Tetragonal V12MoWMn2 from first principles

This crystal was modelled from V6MoMn (P4/mmm) by replacing 50% of the Mo by W in an ordered pattern.

We optimised the atoms and lattice with plane-wave r2SCAN in our DFT code, keeping the symmetry. For comparison we relaxed it with the hybrid HSE06 (our DFT code) and PBEsol (our DFT code).

Computing times, on virtual CPUs of a shared AMD EPYC server
Method | k-points | One run
r2SCAN (our DFT code) | 6×6×6 | 1.7 min on 1 CPU
r2SCAN (VASP) | 6×6×6 | not given
PBEsol (our DFT code) | 6×6×6 | 73 s on 1 CPU
rMS-RPBEl (VASP) | 6×6×6 | not given
r2SCAN+rVV10 (our DFT code) | 6×6×6 | 79 s on 1 CPU
HSE06 (our DFT code) | 6×6×6 | 91 s on 12 CPUs
One run is the wall time to compute the 16-atom cell from scratch, at fixed geometry with those k-points, plus any analysis of its bands, orbitals and charges, which differs between methods.

The properties listed below are for a state with no moment on Mn. The formation energy's elemental references include antiferromagnetic fcc Mn. HSE06 tends to make a metal's bands too wide and its moments too large, so a GGA is often nearer to measurement. The density of states is a broadened average over interpolated bands, and can be 20% or more from the value at the Fermi level itself.

The crystal is tetragonal (I4/mmm). Its primitive cell in POSCAR format:
V12MoWMn2
1.0
-4.1888 4.1888 0
-4.1888 -4.1888 0
4.1888 0 5.9735
V Mn W Mo
12 2 1 1
Direct
0.0011 0.0011 0.0023
0.4989 0.4989 0.9977
0.25 0.75 0.5
0.75 0.25 0.5
0.3709 0.8695 0.2405
0.8695 0.3709 0.2405
0.6305 0.1291 0.7595
0.1291 0.6305 0.7595
0.8695 0.8695 0.2405
0.3709 0.3709 0.2405
0.1291 0.1291 0.7595
0.6305 0.6305 0.7595
0 0.5 0
0.5 0 0
0.25 0.25 0.5
0.75 0.75 0.5

Property | Method and value
Formation energy (eV/atom) | r2SCAN gives −0.050, HSE06 gives 0.116, PBEsol gives −0.104
Volume per atom (Å³) | r2SCAN gives 13.10, HSE06 gives 12.92, PBEsol gives 12.83
Bulk modulus (GPa) | PBEsol gives 224
Density of states within 0.4 eV of E_F (states/eV per atom) | r2SCAN gives 1.19, HSE06 gives 0.94, PBEsol gives 1.19
Shear modulus (GPa) | PBEsol gives 45
Debye temperature from elasticity (K) | PBEsol gives 341

It has no band gap in r2SCAN, and the states at the Fermi level are mainly V d. It has none in HSE06 either.

At 0 K, PBEsol finds no imaginary vibration at the zone centre.